Relaxed structures: YGa3N4

The amount of Ge in YGa3N4 was varied, by putting it in place of one N atom (site 1 of 4) in cells of 32 and 8 atoms. In each cell the atoms and the lattice relaxed.

Ge substituting for N (site 1 of 4) in YGa3N4 (P3m1), 6.25% Ge, spin-polarized, relaxed in PBEsol (VASP):
{"group": "P3m1", "cell": {"a": 6.624, "c": 11.186}, "sites": [["Ga", "1a", 0, 0, 0.2758], ["Ga", "1a", 0, 0, 0.6835], ["Ga", "1c", "2/3", "1/3", 0.5085], ["Ga", "3d", 0.0055, 0.5027, 0.7377], ["Ga", "3d", 0.172, 0.344, 0.495], ["Ga", "3d", 0.5031, 0.0061, 0.2715], ["Ge", "1a", 0, 0, 0.8891], ["N", "1a", 0, 0, 0.4555], ["N", "1c", "2/3", "1/3", 0.2019], ["N", "1c", "2/3", "1/3", 0.6859], ["N", "3d", 0.0141, 0.507, 0.9126], ["N", "3d", 0.1663, 0.3327, 0.2263], ["N", "3d", 0.1727, 0.3454, 0.67], ["N", "3d", 0.5036, 0.0072, 0.4461], ["Y", "1c", "2/3", "1/3", 0.9853], ["Y", "3d", 0.1797, 0.3594, 0.0232]]}

Ge substituting for N (site 1 of 4) in YGa3N4 (P3m1), 25% Ge, spin-polarized, relaxed in PBEsol (VASP):
8
Lattice="1.6022 -2.775 0 -3.2043 0 0 0 0 -12.931" pbc="T T T"
Ge 0 -1.85 -11.457
Ga 0 -1.85 -8.955
N 0 0 -8.301
Ga 0 0 -6.346
N 0 -1.85 -5.72
Ga 0 -1.85 -3.764
N 0 0 -3.133
Y 0 0 -0.921
